Relaxed structures: Li6F5Br

Hydrostatic pressure was applied to Li6F5Br. The atoms and the lattice relaxed at each pressure.

Li6F5Br (P2/m), unstable to distortion according to a learned potential, relaxed in PBE (VASP):
{"group": "P2/m", "cell": {"a": 6.16, "b": 3.047, "c": 7.305, "beta": 97.39}, "sites": [["Br", "1b", 0, 0.5, 0], ["F", "1d", 0.5, 0, 0], ["F", "2m", 0.1993, 0, 0.6189], ["F", "2n", 0.4016, 0.5, 0.3173], ["Li", "1f", 0, 0.5, 0.5], ["Li", "1g", 0.5, 0, 0.5], ["Li", "2m", 0.2928, 0, 0.1631], ["Li", "2n", 0.3261, 0.5, 0.7899]]}

Li6F5Br (P2/m), at 2 GPa, relaxed in PBE (VASP):
{"group": "P2/m", "cell": {"a": 5.976, "b": 3.024, "c": 7.199, "beta": 96.12}, "sites": [["Br", "1b", 0, 0.5, 0], ["F", "1d", 0.5, 0, 0], ["F", "2m", 0.1988, 0, 0.6219], ["F", "2n", 0.3932, 0.5, 0.3207], ["Li", "1f", 0, 0.5, 0.5], ["Li", "1g", 0.5, 0, 0.5], ["Li", "2m", 0.2861, 0, 0.1676], ["Li", "2n", 0.3277, 0.5, 0.7935]]}

Li6F5Br (P2/m), at 4 GPa, relaxed in PBE (VASP):
{"group": "P2/m", "cell": {"a": 5.821, "b": 3.006, "c": 7.119, "beta": 95.09}, "sites": [["Br", "1b", 0, 0.5, 0], ["F", "1d", 0.5, 0, 0], ["F", "2m", 0.1979, 0, 0.625], ["F", "2n", 0.3855, 0.5, 0.3241], ["Li", "1f", 0, 0.5, 0.5], ["Li", "1g", 0.5, 0, 0.5], ["Li", "2m", 0.2795, 0, 0.1713], ["Li", "2n", 0.3299, 0.5, 0.796]]}

Li6F5Br (P2/m), at 6 GPa, relaxed in PBE (VASP):
{"group": "P2/m", "cell": {"a": 5.685, "b": 2.99, "c": 7.058, "beta": 94.2}, "sites": [["Br", "1b", 0, 0.5, 0], ["F", "1d", 0.5, 0, 0], ["F", "2m", 0.1967, 0, 0.6282], ["F", "2n", 0.3781, 0.5, 0.3275], ["Li", "1f", 0, 0.5, 0.5], ["Li", "1g", 0.5, 0, 0.5], ["Li", "2m", 0.2728, 0, 0.1748], ["Li", "2n", 0.3327, 0.5, 0.7979]]}
